Relaxed structures: MnTe

Biaxial strain was applied to MnTe in the (0001) plane. Positive strain is tensile. The atoms and the rest of the lattice relaxed, so that the only stress is the imposed one.

MnTe (P63/mmc), spin-polarized, relaxed in LDA (GPAW):
{"group": "P6_3/mmc", "cell": {"a": 3.81, "c": 5.819}, "sites": [["Mn", "2a", 0, 0, 0], ["Te", "2c", "1/3", "2/3", 0.25]]}

MnTe (P63/mmc), +0.8% biaxial strain in the (0001) plane, spin-polarized, relaxed in PBE (VASP):
{"group": "P6_3/mmc", "cell": {"a": 4.133, "c": 6.401}, "sites": [["Mn", "2a", 0, 0, 0], ["Te", "2c", "1/3", "2/3", 0.25]]}

MnTe (P63/mmc), +0.8% biaxial strain in the (0001) plane, spin-polarized, relaxed in LDA (GPAW):
{"group": "P6_3/mmc", "cell": {"a": 3.84, "c": 5.78}, "sites": [["Mn", "2a", 0, 0, 0], ["Te", "2c", "1/3", "2/3", 0.25]]}

MnTe (P63/mmc), +1.6% biaxial strain in the (0001) plane, spin-polarized, relaxed in PBE (VASP):
{"group": "P6_3/mmc", "cell": {"a": 4.165, "c": 6.356}, "sites": [["Mn", "2a", 0, 0, 0], ["Te", "2c", "1/3", "2/3", 0.25]]}

MnTe (P63/mmc), +1.6% biaxial strain in the (0001) plane, spin-polarized, relaxed in LDA (GPAW):
{"group": "P6_3/mmc", "cell": {"a": 3.871, "c": 5.746}, "sites": [["Mn", "2a", 0, 0, 0], ["Te", "2c", "1/3", "2/3", 0.25]]}

MnTe (P63/mmc), +2.4% biaxial strain in the (0001) plane, spin-polarized, relaxed in PBE (VASP):
{"group": "P6_3/mmc", "cell": {"a": 4.198, "c": 6.31}, "sites": [["Mn", "2a", 0, 0, 0], ["Te", "2c", "1/3", "2/3", 0.25]]}

MnTe (P63/mmc), +2.4% biaxial strain in the (0001) plane, spin-polarized, relaxed in LDA (GPAW):
{"group": "P6_3/mmc", "cell": {"a": 3.901, "c": 5.711}, "sites": [["Mn", "2a", 0, 0, 0], ["Te", "2c", "1/3", "2/3", 0.25]]}

MnTe (P63/mmc), +2.4% biaxial strain in the (0001) plane, other dimensions held, spin-polarized, relaxed in PBE (VASP):
{"group": "P6_3/mmc", "cell": {"a": 4.198, "c": 6.446}, "sites": [["Mn", "2a", 0, 0, 0], ["Te", "2c", "1/3", "2/3", 0.25]]}

MnTe (P63/mmc), +2.4% biaxial strain in the (0001) plane, other dimensions held, spin-polarized, relaxed in LDA (GPAW):
{"group": "P6_3/mmc", "cell": {"a": 3.901, "c": 5.819}, "sites": [["Mn", "2a", 0, 0, 0], ["Te", "2c", "1/3", "2/3", 0.25]]}
